Relaxed structures: Zr3O

One point defect at a time was put into Zr3O: O vacancy; Zr vacancy. The perfect cell has 32 atoms. Its lattice was held, and the atoms relaxed.

A neutral O vacancy in Zr3O (R-3c), 32-atom cell, relaxed in PBE (Quantum ESPRESSO):
{"group": "R-3", "cell": {"a": 11.317, "c": 15.63}, "sites": [["O", "3a", 0, 0, 0], ["O", "9d", 0, 0.5, 0.5], ["O", "9e", 0, 0.5, 0], ["Zr", "18f", 0.0001, 0.8334, 0.5823], ["Zr", "18f", 0.0012, 0.3294, 0.2501], ["Zr", "18f", 0.0015, 0.8302, 0.2489], ["Zr", "18f", 0.0051, 0.838, 0.9164]]}

A neutral Zr vacancy in Zr3O (R-3c), 32-atom cell, relaxed in PBE (Quantum ESPRESSO):
{"group": "C2", "cell": {"a": 12.299, "b": 11.317, "c": 8.357, "beta": 96.48}, "sites": [["O", "4c", 0.0011, 0.0004, 0.2509], ["O", "4c", 0.0024, 0.4965, 0.7452], ["O", "4c", 0.2471, 0.7488, 0.2453], ["O", "4c", 0.25, 0.7519, 0.7467], ["Zr", "2a", 0, 0.0827, 0], ["Zr", "2b", 0, 0.4178, 0.5], ["Zr", "2b", 0, 0.917, 0.5], ["Zr", "4c", 0.0834, 0.8374, 0.1659], ["Zr", "4c", 0.0846, 0.6615, 0.6771], ["Zr", "4c", 0.0854, 0.3379, 0.1767], ["Zr", "4c", 0.0864, 0.1637, 0.6702], ["Zr", "4c", 0.16, 0.5854, 0.3221], ["Zr", "4c", 0.1641, 0.4156, 0.8345], ["Zr", "4c", 0.1659, 0.9165, 0.8276], ["Zr", "4c", 0.1671, 0.0841, 0.33], ["Zr", "4c", 0.2453, 0.1727, 0.0039], ["Zr", "4c", 0.2498, 0.8292, 0.4967]]}
